Computed properties of BaCr2O4 (Imma)

This crystal was derived from CaMo2O4 (Fd-3m) by replacing Ca by Ba, then replacing Mo by Cr.

Method
We optimised the atoms and lattice with plane-wave r2SCAN in VASP, keeping the symmetry. For comparison we relaxed it with PBEsol (Quantum ESPRESSO).

Computing times, on virtual CPUs of a shared AMD EPYC server
Method | k-points | One run
r2SCAN (VASP) | 7×7×7 | not given
PBEsol (Quantum ESPRESSO) | 7×7×7 | 5.4 min on 16 CPUs
PBEsol+DMFT (w2dynamics) | 8×8×8 | not given
One run is the wall time to compute the 14-atom cell from scratch, at fixed geometry with those k-points, plus any analysis of its bands, orbitals and charges, which differs between methods. DMFT's k-points and times are for primitive cells, which can have fewer atoms, and one run covers its bands and all the iterations of its loop.

The cell's proportions changed by 28% as it relaxed. To within 0.02 Å, the relaxed crystal has the higher symmetry I41/amd. In a test of crystals so near a higher symmetry, about one in twenty had stopped over 1 meV per atom short of its minimum. Bulk BaCr2O4 was computed with one antiparallel order, which can lower its symmetry. At its relaxed geometry under PBEsol, the parallel order ends about 30 meV per magnetic atom lower, so the moment, gap and stability given are not the ground state's. That test may not hold for r2SCAN, which finds much larger moments.

Structure
data_BaCr2O4
_symmetry_space_group_name_H-M 'Imma'
_symmetry_Int_Tables_number 74
_cell_length_a 6.437
_cell_length_b 6.439
_cell_length_c 8.962
_cell_angle_alpha 90
_cell_angle_beta 90
_cell_angle_gamma 90
loop_
_atom_site_label
_atom_site_fract_x
_atom_site_fract_y
_atom_site_fract_z
O1 0 0.5548 0.2255
O2 0.1952 0.75 0.0244
Ba1 0 0.25 0.3749
Cr1 0 0 0
Cr2 0.25 0.25 0.75

Ba has 4 O at 2.38 Å; Cr has 6 O at 2.05 Å.

Properties
Method | Band gap (eV) | Formation energy (eV/atom) | Volume per atom (Å³)
r2SCAN | 2.46 | −2.420 | 13.27
PBEsol | 1.33 | −2.054 | 13.04

In r2SCAN the gap is direct; the valence edge is mainly Cr d and O p; the conduction edge is mainly Cr d. The machine-learned potential PET-OMat-S has no result, as it relaxes the parent to another structure. Dynamical mean-field theory (PBEsol+DMFT in w2dynamics; U = 5.7 eV and J = 0.7 eV on Cr d; a static U of 8 eV on O p) describes the paramagnet at 600 K. Such results depend on U and J, and a gap is typically 0.6 eV off. The paramagnet is an insulator, whose states are 80% Cr d just below the gap and 79% just above. It has a gap of about 2.6 eV and unscreened d moments of up to 3.0 μB.